Relaxed structures from a DFT study of interstitial Fe in BN (F-43m)

They can include metastable forms and reference structures, such as a clean host or a free molecule. Learned potentials proposed many of the starting structures, and made any amorphous part.

A periodic cell (B140FeN140, charge +1, net moment 1 μB), relaxed in r2SCAN:
281
Lattice="0 -10.829 -7.2194 10.829 7.2194 0 7.2194 0 10.829" pbc="T T T"
N 0.902 -9.927 -6.319
N 2.707 -8.125 -6.318
N 9.928 -4.512 -6.318
B 3.61 -9.017 -5.403
B 1.798 -7.236 -5.425
B 5.416 -7.222 -5.409
B 7.223 -5.416 -5.409
B 9.027 -3.61 -5.416
B 10.825 -1.811 -5.418
N 2.707 -9.918 -4.502
N 0.895 -8.132 -4.516
N 4.513 -8.121 -4.505
N 2.7 -6.344 -4.529
N 6.321 -6.322 -4.505
N 4.543 -4.548 -4.542
N 8.123 -4.513 -4.511
N 6.328 -2.705 -4.519
N 9.924 -2.711 -4.513
B 3.755 -3.651 -3.714
B 1.8 -9.027 -3.605
B 3.607 -7.231 -3.607
B 7.224 -7.222 -3.603
B 1.773 -5.488 -3.641
B 5.434 -5.44 -3.597
B 9.027 -5.413 -3.607
B 7.227 -3.614 -3.609
B 10.827 -3.611 -3.608
B 9.02 -1.814 -3.611
B 10.808 -0.027 -3.615
N 2.702 -8.126 -2.702
N 6.318 -8.121 -2.701
N 4.511 -6.328 -2.701
N 8.125 -6.316 -2.704
N 2.629 -4.681 -2.692
N 6.326 -4.523 -2.704
N 9.926 -4.511 -2.705
Fe 2.608 -2.732 -2.654
N 4.596 -2.71 -2.711
N 8.118 -2.712 -2.705
N 11.728 -2.71 -2.704
N 6.329 -0.891 -2.706
N 9.912 -0.919 -2.706
N 8.113 0.892 -2.707
N 11.696 0.86 -2.71
B 1.509 -3.917 -1.887
B 3.607 -9.027 -1.799
B 5.415 -7.225 -1.797
B 9.029 -7.212 -1.805
B 3.593 -5.461 -1.783
B 7.227 -5.42 -1.799
B 10.832 -5.411 -1.804
B 5.441 -3.628 -1.789
B 9.024 -3.614 -1.801
B 12.633 -3.611 -1.803
B 7.223 -1.809 -1.8
B 10.822 -1.815 -1.801
B 5.455 0.042 -1.803
B 9.008 -0.02 -1.803
B 12.621 -0.023 -1.796
B 10.764 1.736 -1.804
B 7.227 1.813 -1.802
B 3.721 -1.686 -1.637
N 4.51 -8.125 -0.897
N 8.123 -8.113 -0.903
N 2.698 -6.345 -0.879
N 6.316 -6.316 -0.9
N 9.93 -6.314 -0.901
N 4.5 -4.511 -0.907
N 8.124 -4.514 -0.897
N 11.732 -4.512 -0.9
N 6.324 -2.708 -0.889
N 9.923 -2.713 -0.897
N 13.535 -2.71 -0.899
N 0.911 -0.908 -0.916
N 8.116 -0.911 -0.895
N 11.724 -0.915 -0.894
N 4.586 -0.826 -0.861
N 6.337 0.921 -0.895
N 9.901 0.873 -0.891
N 8.12 2.706 -0.893
N 9.9 4.503 -0.875
N 2.815 -2.582 -0.789
N 11.67 2.625 -0.83
B 5.411 -9.021 0.003
B 3.608 -7.234 0.013
B 7.218 -7.215 0.003
B 5.411 -5.417 0.003
B 9.027 -5.415 0.003
B 12.636 -5.412 0
B 3.626 -3.599 0.02
B 7.226 -3.614 0.01
B 10.829 -3.613 0.003
B 14.439 -3.611 0.002
B 1.814 -1.777 0.023
B 5.45 -1.798 0.035
B 9.024 -1.812 0.007
B 12.633 -1.813 0.006
B 3.617 0.041 0.034
B 7.228 0.003 0.009
B 10.823 -0.018 0.012
B 5.422 1.817 0.007
B 9.015 1.8 0.012
B 12.632 1.768 0.035
B 7.219 3.612 0.007
B 10.801 3.607 0.032
B 9.014 5.413 0.012
N 6.313 -8.116 0.903
N 4.51 -6.318 0.904
N 8.122 -6.316 0.904
N 11.735 -6.314 0.904
N 2.706 -4.511 0.903
N 6.317 -4.513 0.904
N 9.928 -4.514 0.907
N 13.538 -4.513 0.904
N 4.534 -2.7 0.923
N 8.125 -2.71 0.911
N 11.731 -2.712 0.908
N 15.344 -2.71 0.903
N 2.713 -0.873 0.926
N 6.334 -0.896 0.921
N 9.924 -0.91 0.912
N 13.537 -0.912 0.911
N 4.52 0.921 0.919
N 8.122 0.902 0.913
N 11.728 0.884 0.921
N 6.319 2.711 0.91
N 9.916 2.704 0.919
N 8.116 4.513 0.912
N 11.732 4.514 0.902
B 7.213 -9.012 1.806
B 5.414 -7.218 1.805
B 9.024 -7.217 1.805
B 3.611 -5.414 1.807
B 7.219 -5.417 1.806
B 10.831 -5.415 1.805
B 5.423 -3.609 1.815
B 9.026 -3.614 1.809
B 12.637 -3.612 1.806
B 16.245 -3.611 1.806
B 3.616 -1.794 1.817
B 7.229 -1.805 1.817
B 10.832 -1.81 1.809
B 14.443 -1.81 1.806
B 1.805 0.013 1.817
B 5.42 0.007 1.818
B 9.028 0 1.811
B 12.637 -0.009 1.814
B 7.221 1.808 1.812
B 10.829 1.803 1.814
B 9.02 3.613 1.814
B 12.635 3.613 1.805
B 10.829 5.419 1.806
N 6.319 -9.927 2.704
N 8.121 -8.119 2.707
N 6.316 -6.317 2.706
N 9.928 -6.318 2.708
N 4.513 -4.511 2.707
N 8.122 -4.515 2.71
N 11.734 -4.514 2.71
N 15.344 -4.514 2.707
N 6.323 -2.706 2.715
N 9.929 -2.71 2.714
N 13.542 -2.71 2.706
N 4.516 -0.895 2.715
N 8.127 -0.9 2.716
N 11.736 -0.906 2.711
N 15.343 -0.903 2.705
N 6.32 0.906 2.715
N 9.929 0.906 2.71
N 13.539 0.902 2.707
N 8.122 2.711 2.712
N 11.733 2.711 2.706
N 9.928 4.517 2.708
N 13.538 4.517 2.705
N 11.731 6.321 2.709
B 9.023 -9.018 3.613
B 7.216 -7.221 3.606
B 10.83 -7.222 3.608
B 5.413 -5.416 3.606
B 9.021 -5.422 3.605
B 12.637 -5.416 3.607
B 7.217 -3.614 3.608
B 10.834 -3.612 3.606
B 14.447 -3.61 3.604
B 5.414 -1.803 3.612
B 9.029 -1.803 3.607
B 12.648 -1.804 3.601
B 16.246 -1.806 3.606
B 3.609 0.004 3.616
B 7.221 0.004 3.611
B 10.84 0.011 3.601
B 14.444 0.002 3.606
B 5.416 1.806 3.617
B 9.029 1.818 3.606
B 12.64 1.812 3.605
B 10.834 3.619 3.607
B 14.438 3.613 3.606
B 12.635 5.42 3.609
N 8.118 -6.324 4.508
N 11.733 -6.323 4.509
N 6.314 -4.515 4.508
N 9.926 -4.517 4.512
N 13.545 -4.514 4.507
N 4.509 -2.705 4.507
N 8.12 -2.707 4.512
N 11.747 -2.704 4.504
N 15.345 -2.708 4.508
N 6.317 -0.9 4.513
N 9.937 -0.886 4.503
N 13.543 -0.9 4.508
N 17.145 -0.906 4.508
N 4.513 0.905 4.517
N 8.125 0.918 4.505
N 11.739 0.912 4.507
N 15.342 0.902 4.508
N 9.932 2.719 4.506
N 13.539 2.712 4.508
N 11.735 4.518 4.511
N 13.537 6.32 4.513
B 7.209 -5.427 5.404
B 10.821 -5.441 5.396
B 5.404 -3.612 5.404
B 9.007 -3.622 5.395
B 12.665 -3.607 5.39
B 7.204 -1.812 5.4
B 10.872 -1.77 5.377
B 14.449 -1.803 5.406
B 5.412 0.003 5.418
B 9.038 0.049 5.378
B 12.651 0.015 5.404
B 16.242 -0.005 5.408
B 7.22 1.814 5.418
B 10.841 1.828 5.402
B 14.441 1.809 5.407
B 12.639 3.619 5.411
B 14.439 5.418 5.414
N 9.948 -2.681 6.241
N 8.112 -4.527 6.309
N 6.304 -2.712 6.304
N 8.099 -0.859 6.285
N 11.749 -0.884 6.313
N 15.342 -0.905 6.313
N 6.314 0.909 6.32
N 9.939 0.935 6.299
N 13.544 0.91 6.312
N 17.137 0.891 6.311
N 11.74 2.72 6.313
N 15.338 2.706 6.311
N 13.54 4.517 6.316
N 15.342 6.318 6.317
B 9.108 -1.548 7.045
B 7.159 -3.648 7.195
B 12.669 -1.781 7.21
B 7.202 0.024 7.231
B 14.445 0.002 7.214
B 10.876 0.074 7.204
B 9.026 1.825 7.216
B 12.653 1.828 7.214
B 16.221 1.785 7.213
B 10.835 3.618 7.218
B 14.443 3.615 7.216
B 16.241 5.414 7.217
N 6.32 -0.909 8.122
N 9.951 -0.746 8.096
N 8.112 0.924 8.12
N 11.763 0.937 8.12
N 9.932 2.714 8.122
N 13.548 2.719 8.122
N 17.104 2.666 8.118
N 15.344 4.512 8.122
N 7.949 -2.856 8.199
B 7.186 -1.835 9.048
B 9.013 0.049 9.029
B 10.839 1.822 9.026
B 12.64 3.616 9.024
B 16.228 3.6 9.031
B 14.441 5.415 9.024
N 9.932 0.92 9.935
N 11.738 2.714 9.929
N 13.54 4.514 9.929
B 7.22 -0.001 10.825

A periodic cell (B64FeN64, charge +2), relaxed in HSE06:
129
Lattice="-7.2194 0 7.2194 0 7.2194 7.2194 -7.2194 7.2194 0" pbc="T T T"
B -3.588 3.599 0.026
B -5.418 5.437 0.023
B -0.013 1.792 1.785
B -1.808 3.601 1.803
B -3.611 5.414 1.814
B -5.423 7.215 1.802
N -2.712 2.704 2.698
N -4.516 4.51 2.701
N -6.321 6.312 2.698
N -8.127 8.117 2.695
B -3.588 0.032 3.583
B -5.418 1.813 3.605
B -1.819 1.797 3.595
B -7.214 3.608 3.606
B -3.615 3.607 3.604
B -0.048 3.575 3.572
B -8.996 5.438 3.586
B -5.418 5.41 3.604
B -1.814 5.409 3.609
B -7.227 7.206 3.595
B -3.616 7.21 3.609
B -5.451 8.976 3.57
N -4.517 2.705 4.505
N -6.321 4.508 4.506
N -2.713 4.507 4.506
N -8.124 6.316 4.505
N -4.518 6.313 4.505
N -9.929 8.12 4.504
N -6.339 8.1 4.5
N -8.146 9.904 4.501
B -5.445 0.027 5.421
B -3.618 1.807 5.409
B -8.996 3.577 5.43
B -5.418 3.607 5.409
B -1.823 3.603 5.41
B -7.217 5.407 5.41
B -3.615 5.41 5.408
B -0.032 5.406 5.437
B -9.007 7.238 5.404
B -5.422 7.203 5.409
B -1.81 7.213 5.415
B -7.27 8.974 5.401
B -3.615 8.993 5.436
B -5.692 10.558 5.352
B -10.697 5.483 5.64
N -6.321 2.704 6.311
N -8.12 4.506 6.317
N -4.516 4.509 6.31
N -6.322 6.311 6.312
N -2.711 6.313 6.308
N -11.737 8.121 6.314
N -8.13 8.115 6.315
N -4.52 8.107 6.319
N -9.935 9.922 6.312
N -8.139 11.723 6.322
N -9.867 6.377 6.356
N -6.374 9.867 6.372
B -5.426 1.802 7.212
B -7.221 3.599 7.214
B -3.616 3.608 7.207
B -5.417 5.409 7.206
B -1.81 5.417 7.211
B -10.839 7.248 7.246
B -7.22 7.211 7.216
B -3.607 7.216 7.209
B -0.008 7.218 7.215
B -9.034 9.025 7.216
B -5.411 8.999 7.238
B -1.805 9.014 7.217
B -7.246 10.833 7.239
B -8.993 5.406 7.251
N -8.127 2.702 8.112
N -9.913 4.51 8.133
N -6.322 4.508 8.113
N -11.732 6.33 8.132
N -8.12 6.314 8.123
N -4.513 6.321 8.107
N -13.542 8.116 8.111
N -9.931 8.125 8.123
N -6.321 8.119 8.118
N -2.71 8.119 8.111
N -11.737 9.922 8.114
N -8.128 9.925 8.12
N -4.515 9.925 8.114
N -9.924 11.731 8.108
N -6.318 11.729 8.113
N -8.124 13.533 8.111
B -5.438 3.589 8.991
B -7.241 5.401 9.003
B -3.578 5.445 8.977
B -9.031 7.215 9.03
B -5.409 7.25 8.988
B -1.798 7.226 9.007
B -10.844 9.004 9.003
B -7.221 9.025 9.027
B -3.608 9.029 9.015
B -9 10.836 8.994
B -5.416 10.829 9.022
B -7.216 12.636 9.015
N -8.13 4.506 9.917
N -9.929 6.316 9.927
N -6.362 6.35 9.879
N -11.739 8.114 9.916
N -8.127 8.12 9.926
N -4.513 8.13 9.91
N -13.547 9.917 9.909
N -9.897 9.889 9.886
N -6.321 9.926 9.92
N -11.719 11.747 9.857
N -8.119 11.731 9.914
N -9.923 13.54 9.915
B -5.42 5.62 10.654
B -10.665 10.796 10.676
B -7.246 7.237 10.837
B -9.009 9.001 10.838
N -8.124 6.31 11.728
N -9.934 8.12 11.729
N -6.33 8.128 11.725
N -8.119 9.918 11.727
N -9.862 11.711 11.718
N -11.77 13.613 11.688
N -11.808 9.834 11.754
N -13.64 11.641 11.771
Fe -11.766 11.718 11.771
B -7.222 9.023 12.634
N -8.126 8.117 13.528
N -9.934 9.922 13.528
N -13.537 13.527 13.525
N -11.635 11.821 13.633

A periodic cell (B64FeN64, charge +1, net moment 1 μB), relaxed in HSE06:
129
Lattice="-7.2194 0 7.2194 0 7.2194 7.2194 -7.2194 7.2194 0" pbc="T T T"
B -0.011 1.794 1.786
B -1.809 3.608 1.798
B -3.609 5.415 1.807
B -5.42 7.21 1.796
N -2.712 2.708 2.694
N -4.515 4.51 2.698
N -6.322 6.308 2.696
N -8.127 8.116 2.693
B -3.578 0.06 3.589
B -5.417 1.818 3.602
B -1.816 1.802 3.597
B -3.613 3.609 3.602
B -0.053 3.574 3.582
B -9.004 5.43 3.594
B -5.419 5.408 3.602
B -1.81 5.407 3.607
B -7.231 7.202 3.596
B -3.614 7.205 3.606
B -5.445 8.954 3.572
N -4.515 2.709 4.506
N -6.321 4.509 4.506
N -2.712 4.506 4.506
N -8.124 6.315 4.505
N -4.518 6.308 4.506
N -9.917 8.138 4.505
N -6.347 8.084 4.5
N -8.156 9.895 4.502
B -5.697 10.531 5.318
B -5.432 0.042 5.416
B -3.614 1.813 5.413
B -9.008 3.592 5.421
B -5.419 3.608 5.411
B -1.822 3.599 5.414
B -7.221 5.408 5.411
B -3.613 5.409 5.41
B -9.007 7.239 5.409
B -5.425 7.199 5.411
B -1.806 7.207 5.412
B -7.269 8.97 5.406
B -3.626 8.979 5.424
B -7.251 12.601 5.431
B -10.734 5.526 5.572
N -6.321 2.707 6.312
N -8.121 4.509 6.317
N -4.516 4.509 6.313
N -6.323 6.308 6.316
N -2.71 6.31 6.31
N -11.735 8.133 6.321
N -8.129 8.113 6.32
N -4.521 8.097 6.324
N -9.935 9.923 6.319
N -8.147 11.719 6.332
N -9.867 6.38 6.351
N -6.37 9.854 6.373
B -5.423 1.806 7.217
B -10.818 3.622 7.225
B -7.224 3.603 7.215
B -3.616 3.608 7.215
B -12.627 5.434 7.23
B -9.001 5.414 7.242
B -5.417 5.409 7.213
B -1.81 5.411 7.215
B -10.832 7.246 7.242
B -7.219 7.21 7.222
B -3.609 7.213 7.211
B -9.032 9.024 7.222
B -5.413 8.999 7.235
B -1.811 9.019 7.209
B -7.241 10.826 7.236
N -8.129 2.703 8.108
N -9.913 4.514 8.128
N -6.323 4.509 8.116
N -11.731 6.333 8.131
N -8.115 6.315 8.129
N -4.51 6.321 8.11
N -13.542 8.115 8.108
N -9.928 8.125 8.127
N -6.319 8.117 8.123
N -2.71 8.122 8.108
N -11.737 9.923 8.119
N -8.128 9.922 8.125
N -4.516 9.931 8.107
N -9.924 11.731 8.113
N -6.318 11.729 8.11
N -8.122 13.533 8.108
B -5.435 3.596 9.002
B -7.23 5.402 9.015
B -3.579 5.439 8.987
B -9.026 7.215 9.032
B -1.798 7.225 9.007
B -5.406 7.251 8.994
B -10.842 9.005 9.011
B -7.221 9.023 9.029
B -3.608 9.038 9.006
B -9.008 10.831 9.005
B -5.416 10.831 9.015
B -7.218 12.632 9.012
N -8.131 4.505 9.914
N -9.926 6.312 9.925
N -6.341 6.35 9.897
N -11.739 8.098 9.907
N -8.124 8.117 9.93
N -4.508 8.145 9.904
N -13.548 9.911 9.91
N -9.902 9.892 9.896
N -6.321 9.929 9.918
N -8.12 11.731 9.914
N -11.718 11.751 9.853
N -9.92 13.548 9.915
B -5.338 5.652 10.659
B -10.7 10.781 10.723
B -7.235 7.232 10.841
B -9.013 9.002 10.838
B -7.218 10.828 10.824
N -8.122 6.304 11.727
N -9.928 8.106 11.727
N -6.329 8.138 11.726
N -11.805 9.763 11.732
N -8.121 9.921 11.727
N -9.861 11.724 11.72
N -11.719 13.68 11.703
N -13.692 11.593 11.792
Fe -11.825 11.706 11.774
B -7.224 9.027 12.632
N -8.126 8.118 13.524
N -9.942 9.925 13.519
N -13.533 13.527 13.516
N -11.637 11.845 13.632
B -7.223 7.214 14.425

A periodic cell (B64FeN64, net moment 2 μB), relaxed in HSE06:
129
Lattice="-7.2194 0 7.2194 0 7.2194 7.2194 -7.2194 7.2194 0" pbc="T T T"
B -1.796 1.801 0.006
B -5.635 6.945 1.708
B -3.599 1.804 1.807
B -3.639 5.38 1.821
B -9.017 7.212 1.807
B -7.229 9.013 1.817
N -2.696 2.705 2.706
N -4.51 4.48 2.735
N -8.116 8.114 2.713
N -6.363 6.271 2.759
B -5.403 1.8 3.61
B -7.204 3.599 3.62
B -3.602 3.606 3.613
B -9.011 5.409 3.615
B -5.402 5.395 3.631
B -10.813 7.217 3.608
B -7.217 7.216 3.626
B -9.009 9.025 3.605
B -5.419 9.049 3.669
N -4.498 2.712 4.503
N -6.302 4.5 4.524
N -2.7 4.516 4.506
N -8.102 6.309 4.509
N -4.503 6.319 4.514
N -9.898 8.123 4.496
N -6.312 8.121 4.521
N -8.112 9.929 4.508
B -7.209 1.795 5.415
B -3.58 1.832 5.377
B -9.006 3.604 5.426
B -5.396 3.61 5.417
B -1.794 3.617 5.411
B -7.2 5.405 5.422
B -3.599 5.418 5.412
B -8.97 7.217 5.381
B -5.401 7.219 5.416
B -7.196 9.024 5.408
N -11.681 8.138 6.215
N -6.31 2.709 6.315
N -8.102 4.5 6.322
N -4.498 4.514 6.317
N -9.872 6.266 6.263
N -6.297 6.309 6.315
N -2.7 6.314 6.318
N -8.069 8.123 6.281
N -4.5 8.121 6.32
N -9.91 9.936 6.313
N -6.306 9.925 6.317
N -8.116 11.73 6.312
B -10.552 7.31 6.998
B -5.439 1.839 7.184
B -10.819 3.608 7.225
B -7.21 3.61 7.231
B -8.996 5.394 7.225
B -5.401 5.414 7.223
B -7.194 7.213 7.212
B -3.599 7.217 7.222
B -0.031 7.197 7.192
B -8.956 9.039 7.196
B -5.405 9.023 7.221
B -10.809 10.848 7.23
B -7.219 10.813 7.22
B -9.02 12.627 7.218
B -5.431 12.573 7.204
N -9.71 8.054 7.979
N -8.113 2.705 8.125
N -9.92 4.508 8.122
N -6.313 4.52 8.128
N -8.082 6.289 8.115
N -4.5 6.314 8.125
N -13.632 8.076 8.103
N -6.304 8.118 8.121
N -2.697 8.117 8.124
N -8.103 9.93 8.122
N -4.503 9.922 8.124
N -9.911 11.735 8.126
N -6.344 11.686 8.118
N -8.128 13.516 8.119
N -11.865 6.106 8.188
N -11.737 10.028 8.163
Fe -11.59 7.982 8.261
B -9.018 3.611 9.026
B -5.432 3.647 9.046
B -7.208 5.412 9.025
B -8.982 7.205 8.988
B -5.404 7.217 9.027
B -7.209 9.019 9.026
B -9.001 10.836 9.027
B -5.415 10.812 9.031
B -10.818 12.636 9.033
B -7.245 12.587 9.028
B -10.91 9.248 9.294
N -8.119 4.516 9.924
N -9.935 6.335 9.908
N -6.306 6.317 9.927
N -8.109 8.12 9.924
N -4.499 8.118 9.928
N -13.537 9.928 9.933
N -6.31 9.916 9.933
N -11.725 11.747 9.945
N -8.115 11.719 9.933
N -9.913 13.532 9.93
N -9.865 9.981 9.971
N -11.65 8.267 10.136
B -7.219 3.614 10.831
B -9.027 5.426 10.819
B -7.212 7.218 10.826
B -8.994 9.02 10.85
B -12.627 12.639 10.837
B -10.803 7.257 10.865
B -10.818 10.864 10.875
N -8.117 6.32 11.724
N -6.306 8.117 11.729
N -8.1 9.92 11.743
N -13.531 11.734 11.731
N -9.91 11.735 11.743
N -11.716 13.53 11.728
N -9.888 8.128 11.763
N -11.724 9.963 11.775
B -7.216 5.413 12.626
B -9.013 7.219 12.639
B -12.625 10.836 12.648
B -10.819 12.619 12.629
B -12.616 14.427 12.617
B -10.814 9.032 12.652
N -8.121 8.116 13.529
N -9.91 9.928 13.546
N -11.723 11.719 13.531
N -13.531 13.527 13.524

A periodic cell (B64FeN64, charge -1, net moment 1 μB), relaxed in HSE06:
129
Lattice="-7.2194 0 7.2194 0 7.2194 7.2194 -7.2194 7.2194 0" pbc="T T T"
B -0.13 0.131 0.131
B -5.651 5.609 0.228
B -1.84 0.016 1.841
B -3.618 1.825 1.797
B -7.26 5.422 1.841
B -3.622 5.421 1.802
B -5.426 7.249 1.829
N -2.709 2.724 2.707
N -4.516 4.517 2.706
N -6.329 6.327 2.72
N -8.13 8.141 2.721
B -3.571 0.01 3.57
B -5.411 1.815 3.595
B -1.796 1.825 3.618
B -3.608 3.619 3.609
B -5.417 5.418 3.61
B -1.8 5.42 3.623
B -7.226 7.23 3.616
N -4.507 2.713 4.506
N -6.315 4.511 4.51
N -2.706 4.517 4.514
N -8.119 6.316 4.508
N -4.511 6.317 4.51
N -9.91 8.137 4.504
N -6.313 8.121 4.506
N -8.114 9.937 4.514
B -5.285 0.061 5.281
B -7.211 1.799 5.422
B -5.411 3.607 5.412
B -7.219 5.413 5.412
B -3.608 5.418 5.418
B -9.021 7.22 5.41
B -5.412 7.223 5.412
B -1.826 7.248 5.427
B -10.814 9.033 5.412
B -7.211 9.032 5.41
B -9.022 10.831 5.42
B -0.213 5.606 5.646
N -6.314 2.707 6.313
N -8.116 4.507 6.31
N -4.51 4.511 6.313
N -9.918 6.303 6.306
N -6.312 6.314 6.311
N -2.72 6.326 6.327
N -11.715 8.13 6.298
N -8.115 8.118 6.31
N -4.506 8.121 6.312
N -9.921 9.924 6.311
N -6.299 9.922 6.297
N -8.177 11.717 6.351
B -9.039 1.831 7.221
B -5.42 1.799 7.212
B -7.22 3.61 7.221
B -9.024 5.412 7.217
B -5.411 5.413 7.22
B -10.849 7.2 7.202
B -7.214 7.218 7.215
B -3.614 7.23 7.226
B -9.018 9.014 7.212
B -5.409 9.032 7.211
B -10.825 10.82 7.213
B -7.21 10.835 7.212
B -1.837 5.422 7.26
N -8.129 2.728 8.128
N -9.931 4.523 8.116
N -6.311 4.507 8.115
N -8.114 6.312 8.113
N -4.509 6.316 8.118
N -9.922 8.105 8.107
N -6.31 8.119 8.113
N -2.722 8.142 8.129
N -11.722 9.911 8.102
N -8.112 9.913 8.111
N -4.515 9.937 8.112
N -9.93 11.721 8.12
N -11.759 6.355 8.165
N -13.557 8.176 8.161
N -6.354 11.716 8.182
N -8.211 13.568 8.21
B -7.221 1.832 9.04
B -9.028 3.631 9.028
B -7.216 5.412 9.024
B -9.018 7.208 9.018
B -5.409 7.22 9.021
B -10.819 9.006 9.007
B -7.212 9.014 9.019
B -12.62 10.808 9.005
B -9.012 10.816 9.013
B -5.42 10.83 9.024
B -10.812 12.626 9.01
N -8.117 4.522 9.929
N -9.924 6.314 9.924
N -6.308 6.304 9.915
N -11.723 8.113 9.919
N -8.108 8.105 9.921
N -4.506 8.137 9.908
N -13.53 9.905 9.899
N -9.9 9.9 9.899
N -6.312 9.923 9.92
N -11.678 11.704 9.866
N -8.122 11.721 9.93
N -9.919 13.54 9.918
B -5.379 5.358 10.738
B -10.823 7.214 10.824
B -7.201 7.2 10.849
B -12.617 9.002 10.803
B -9.006 9.006 10.82
B -14.407 10.824 10.816
B -10.792 10.795 10.793
B -7.212 10.82 10.826
B -9.009 12.626 10.813
N -13.377 11.55 11.544
N -11.615 13.55 11.609
N -9.918 8.113 11.723
N -6.3 8.132 11.713
N -11.67 9.836 11.668
N -8.103 9.91 11.722
N -9.866 11.703 11.676
N -8.162 6.353 11.758
B -12.544 10.713 12.542
B -10.802 9.002 12.618
B -9.003 10.808 12.621
B -10.735 12.574 12.597
Fe -12.844 12.748 12.861
N -11.542 11.543 13.37
N -9.897 9.904 13.53
N -8.162 8.174 13.557
N -13.879 13.598 13.883
B -10.815 10.821 14.408

A periodic cell (B64FeN64, charge -2), relaxed in HSE06:
129
Lattice="-7.2194 0 7.2194 0 7.2194 7.2194 -7.2194 7.2194 0" pbc="T T T"
B -5.535 7.052 1.658
B -3.605 1.811 1.801
B -3.635 5.364 1.81
B -9.016 7.219 1.801
N -2.703 2.708 2.702
N -4.52 4.486 2.729
N -6.35 6.294 2.717
N -8.117 8.121 2.701
B -5.411 1.809 3.61
B -1.796 1.809 3.604
B -7.213 3.61 3.612
B -3.609 3.613 3.615
B -9.015 5.414 3.61
B -5.405 5.425 3.604
B -10.821 7.223 3.61
B -7.21 7.217 3.606
B -5.46 9.072 3.668
N -4.506 2.711 4.504
N -6.31 4.511 4.514
N -2.703 4.504 4.52
N -8.11 6.314 4.501
N -4.513 6.325 4.521
N -9.915 8.127 4.5
N -6.332 8.128 4.525
N -8.119 9.932 4.504
B -7.207 1.808 5.416
B -3.601 1.823 5.401
B -9.012 3.612 5.415
B -5.408 3.608 5.417
B -1.808 3.619 5.409
B -10.82 5.415 5.416
B -7.21 5.412 5.411
B -3.606 5.419 5.408
B -12.622 7.223 5.415
B -8.996 7.219 5.399
B -5.412 7.225 5.409
B -7.207 9.022 5.403
N -6.304 2.704 6.319
N -8.109 4.506 6.311
N -4.507 4.515 6.314
N -9.9 6.297 6.276
N -6.304 6.315 6.309
N -2.703 6.321 6.313
N -11.712 8.146 6.279
N -8.07 8.132 6.267
N -4.507 8.128 6.314
N -6.314 9.93 6.313
N -9.917 9.951 6.296
N -8.122 11.736 6.31
B -10.675 7.346 7.1
B -9.015 1.809 7.216
B -10.824 3.615 7.213
B -7.207 3.606 7.217
B -9.021 5.415 7.217
B -5.409 5.414 7.214
B -1.804 5.414 7.214
B -7.207 7.218 7.201
B -3.605 7.224 7.213
B -12.602 9 7.245
B -5.412 9.03 7.214
B -8.968 9.064 7.184
B -10.826 10.829 7.225
B -7.226 10.821 7.221
B -5.443 12.581 7.171
N -9.681 8.1 7.904
N -8.115 2.706 8.116
N -9.92 4.498 8.109
N -6.312 4.518 8.117
N -11.917 6.088 8.102
N -8.08 6.287 8.1
N -4.506 6.32 8.118
N -13.569 8.107 8.092
N -6.31 8.124 8.114
N -2.702 8.124 8.117
N -8.102 9.945 8.115
N -4.509 9.928 8.117
N -11.749 9.968 8.134
N -9.923 11.736 8.12
N -6.356 11.688 8.108
N -8.126 13.532 8.114
Fe -10.939 7.338 8.946
B -9.017 3.613 9.019
B -5.425 3.625 9.026
B -7.211 5.407 9.016
B -8.96 7.213 8.982
B -5.412 7.223 9.02
B -14.43 9.019 9.019
B -7.217 9.03 9.02
B -9.018 10.829 9.027
B -5.423 10.827 9.023
B -10.825 12.634 9.025
B -7.229 12.613 9.023
B -10.961 9.163 9.195
N -8.103 4.499 9.922
N -6.31 6.32 9.921
N -8.102 8.13 9.919
N -4.506 8.124 9.922
N -13.558 9.949 9.928
N -6.313 9.924 9.926
N -9.9 9.973 9.949
N -11.729 11.744 9.93
N -8.122 11.728 9.927
N -9.921 13.539 9.923
N -9.823 6.221 9.983
N -11.719 8.356 10.177
B -7.222 3.617 10.82
B -9.006 5.405 10.836
B -5.412 5.421 10.831
B -7.216 7.224 10.826
B -9.018 9.026 10.821
B -10.834 7.284 10.886
B -10.822 10.848 10.852
N -8.104 6.321 11.737
N -6.308 8.125 11.727
N -8.107 9.93 11.732
N -13.536 11.739 11.726
N -9.915 11.742 11.735
N -11.724 13.54 11.727
N -9.89 8.142 11.76
N -11.737 9.981 11.78
B -7.22 5.425 12.624
B -9.011 7.228 12.631
B -10.821 9.044 12.638
B -12.626 10.843 12.643
N -8.119 8.125 13.529
N -9.916 9.932 13.539
N -11.73 11.717 13.514
N -13.55 13.533 13.506
B -7.228 7.218 14.419
